Relaxed structures: Bi2O2Se

In Bi2O2Se, one Bi atom in 10 was replaced by Zn, Ag or Cd. All runs used one cell of 25 atoms, in which the atoms and the lattice relaxed.

Bi2O2Se (I4/mmm), relaxed in r2SCAN+D4:
{"group": "I4/mmm", "cell": {"a": 3.88, "c": 12.212}, "sites": [["Bi", "4e", 0, 0, 0.353], ["O", "4d", 0, 0.5, 0.25], ["Se", "2a", 0, 0, 0]]}

Zn substituting for Bi in Bi2O2Se (I4/mmm), 1 in 10, spin-polarized, relaxed in r2SCAN:
{"group": "I4", "cell": {"a": 8.655, "c": 12.357}, "sites": [["Bi", "2a", 0, 0, 0.1552], ["Bi", "8c", 0.1011, 0.6986, 0.649], ["Bi", "8c", 0.1093, 0.6994, 0.9467], ["O", "4b", 0, 0.5, 0.0468], ["O", "8c", 0.0998, 0.1984, 0.5492], ["O", "8c", 0.1003, 0.2015, 0.047], ["Se", "2a", 0, 0, 0.7953], ["Se", "8c", 0.0976, 0.7078, 0.2979], ["Zn", "2a", 0, 0, 0.4972]]}

Zn substituting for Bi in Bi2O2Se (I4/mmm), 1 in 10, spin-polarized, relaxed in PBEsol:
{"group": "I4", "cell": {"a": 8.61, "c": 12.169}, "sites": [["Bi", "2a", 0, 0, 0.4425], ["Bi", "8c", 0.1004, 0.3009, 0.9489], ["Bi", "8c", 0.1076, 0.3004, 0.6556], ["O", "4b", 0, 0.5, 0.0533], ["O", "8c", 0.0996, 0.8019, 0.0512], ["O", "8c", 0.0997, 0.7987, 0.5528], ["Se", "2a", 0, 0, 0.8041], ["Se", "8c", 0.0977, 0.2933, 0.3016], ["Zn", "2a", 0, 0, 0.1062]]}

Zn substituting for Bi in Bi2O2Se (I4/mmm), 1 in 10, spin-polarized, relaxed in r2SCAN+D4:
{"group": "I4", "cell": {"a": 8.623, "c": 12.263}, "sites": [["Bi", "2a", 0, 0, 0.1563], ["Bi", "8c", 0.1008, 0.699, 0.6494], ["Bi", "8c", 0.1088, 0.6996, 0.9457], ["O", "4b", 0, 0.5, 0.0469], ["O", "8c", 0.0998, 0.1983, 0.5488], ["O", "8c", 0.1003, 0.2013, 0.0473], ["Se", "2a", 0, 0, 0.796], ["Se", "8c", 0.0978, 0.7073, 0.2987], ["Zn", "2a", 0, 0, 0.4943]]}

Ag substituting for Bi in Bi2O2Se (I4/mmm), 1 in 10, relaxed in r2SCAN:
{"group": "I4", "cell": {"a": 8.695, "c": 12.865}, "sites": [["Ag", "2a", 0, 0, 0.3637], ["Bi", "2a", 0, 0, 0.1311], ["Bi", "8c", 0.0988, 0.7087, 0.6461], ["Bi", "8c", 0.1113, 0.6915, 0.953], ["O", "4b", 0, 0.5, 0.0502], ["O", "8c", 0.0986, 0.202, 0.0464], ["O", "8c", 0.1073, 0.213, 0.5625], ["Se", "2a", 0, 0, 0.7853], ["Se", "8c", 0.0948, 0.7227, 0.3218]]}

Ag substituting for Bi in Bi2O2Se (I4/mmm), 1 in 10, relaxed in PBEsol:
{"group": "I4", "cell": {"a": 8.646, "c": 12.573}, "sites": [["Ag", "2a", 0, 0, 0.3714], ["Bi", "2a", 0, 0, 0.1361], ["Bi", "8c", 0.0994, 0.7079, 0.6482], ["Bi", "8c", 0.1096, 0.6934, 0.9502], ["O", "4b", 0, 0.5, 0.051], ["O", "8c", 0.099, 0.2028, 0.0468], ["O", "8c", 0.1061, 0.211, 0.5606], ["Se", "2a", 0, 0, 0.7922], ["Se", "8c", 0.0952, 0.7235, 0.3187]]}

Ag substituting for Bi in Bi2O2Se (I4/mmm), 1 in 10, relaxed in r2SCAN+D4:
{"group": "I4", "cell": {"a": 8.663, "c": 12.699}, "sites": [["Ag", "2a", 0, 0, 0.3687], ["Bi", "2a", 0, 0, 0.1337], ["Bi", "8c", 0.0987, 0.7085, 0.6468], ["Bi", "8c", 0.1103, 0.6928, 0.9517], ["O", "4b", 0, 0.5, 0.0503], ["O", "8c", 0.0988, 0.202, 0.047], ["O", "8c", 0.1068, 0.2121, 0.5613], ["Se", "2a", 0, 0, 0.7884], ["Se", "8c", 0.0954, 0.7221, 0.3203]]}

Cd substituting for Bi in Bi2O2Se (I4/mmm), 1 in 10, spin-polarized, relaxed in r2SCAN:
{"group": "I4", "cell": {"a": 8.671, "c": 12.415}, "sites": [["Bi", "2a", 0, 0, 0.1501], ["Bi", "8c", 0.0998, 0.7054, 0.647], ["Bi", "8c", 0.1059, 0.6978, 0.9483], ["Cd", "2a", 0, 0, 0.4412], ["O", "4b", 0, 0.5, 0.049], ["O", "8c", 0.1005, 0.2007, 0.049], ["O", "8c", 0.1021, 0.2033, 0.5517], ["Se", "2a", 0, 0, 0.7943], ["Se", "8c", 0.0962, 0.7142, 0.3081]]}

Cd substituting for Bi in Bi2O2Se (I4/mmm), 1 in 10, spin-polarized, relaxed in PBEsol:
{"group": "I4", "cell": {"a": 8.618, "c": 12.239}, "sites": [["Bi", "2a", 0, 0, 0.1533], ["Bi", "8c", 0.0994, 0.7046, 0.6496], ["Bi", "8c", 0.1051, 0.6984, 0.9462], ["Cd", "2a", 0, 0, 0.4418], ["O", "4b", 0, 0.5, 0.0491], ["O", "8c", 0.0999, 0.2012, 0.0488], ["O", "8c", 0.1019, 0.2025, 0.5514], ["Se", "2a", 0, 0, 0.7967], ["Se", "8c", 0.0972, 0.7128, 0.3066]]}

Cd substituting for Bi in Bi2O2Se (I4/mmm), 1 in 10, spin-polarized, relaxed in r2SCAN+D4:
{"group": "I4", "cell": {"a": 8.64, "c": 12.321}, "sites": [["Bi", "2a", 0, 0, 0.151], ["Bi", "8c", 0.0996, 0.7051, 0.6479], ["Bi", "8c", 0.1057, 0.6981, 0.9475], ["Cd", "2a", 0, 0, 0.4413], ["O", "4b", 0, 0.5, 0.049], ["O", "8c", 0.1003, 0.2009, 0.0489], ["O", "8c", 0.1022, 0.2032, 0.5517], ["Se", "2a", 0, 0, 0.7953], ["Se", "8c", 0.0966, 0.7138, 0.3075]]}
